Crystal record: CeGaO3 (R-3c)

CeGaO3 was built from LaGaO3 (R-3c) by replacing La by Ce.

Structure relaxed by PBEsol in the program VASP. Also run on that structure: PBEsol+SOC (VASP). Relaxed separately: the machine-learned potential SevenNet-l3i5 and r2SCAN (VASP).

Computing times, on virtual CPUs of a shared Intel Xeon server
Method | k-points | One run
PBEsol (VASP) | 8×8×8 | 2.6 min on 8 CPUs
PBEsol+SOC (VASP) | 8×8×8 | 5.1 min on 16 CPUs
r2SCAN (VASP) | 8×8×8 | 3.4 min on 12 CPUs
HSE06 (VASP) | 4×4×4 | 1.7 h on 16 CPUs
SevenNet-l3i5 | n/a | 1 s on 1 CPU
One run is the wall time to compute the 10-atom cell from scratch, at fixed geometry with those k-points, plus any analysis of its bands, orbitals and charges, which differs between methods.

The density of states is a broadened average over interpolated bands, and can be 20% or more from the value at the Fermi level itself. The spins were started parallel, and another order may lie lower.

The crystal is trigonal (R-3c). Its primitive cell in POSCAR format:
CeGaO3
1.0
2.7527 1.5893 4.3881
-2.7527 1.5893 4.3881
0 -3.1785 4.3881
O Ga Ce
6 2 2
Direct
0.6784 0.8216 0.25
0.3216 0.1784 0.75
0.25 0.6784 0.8216
0.75 0.3216 0.1784
0.8216 0.25 0.6784
0.1784 0.75 0.3216
0 0 0
0.5 0.5 0.5
0.25 0.25 0.25
0.75 0.75 0.75

Property | Method and value
Band gap (eV) | PBEsol gives 0.00, PBEsol+SOC gives 0.00, r2SCAN gives 0.82
Formation energy (eV/atom) | PBEsol gives −2.645, SevenNet-l3i5 gives −2.556, r2SCAN gives −2.953
Spin moment per atom (μB) | PBEsol gives 0.20, PBEsol+SOC gives 0.19, r2SCAN gives 0.20
Volume per atom (Å³) | PBEsol gives 11.52, SevenNet-l3i5 gives 11.99, r2SCAN gives 11.66
Density of states at E_F (states/eV per atom) | PBEsol gives 1.87, PBEsol+SOC gives 1.67

It has no band gap in PBEsol, and the states at the Fermi level are mainly Ce f.

At 0 K, SevenNet-l3i5 finds it unstable, with imaginary vibration at the zone centre (down to 42i cm⁻¹).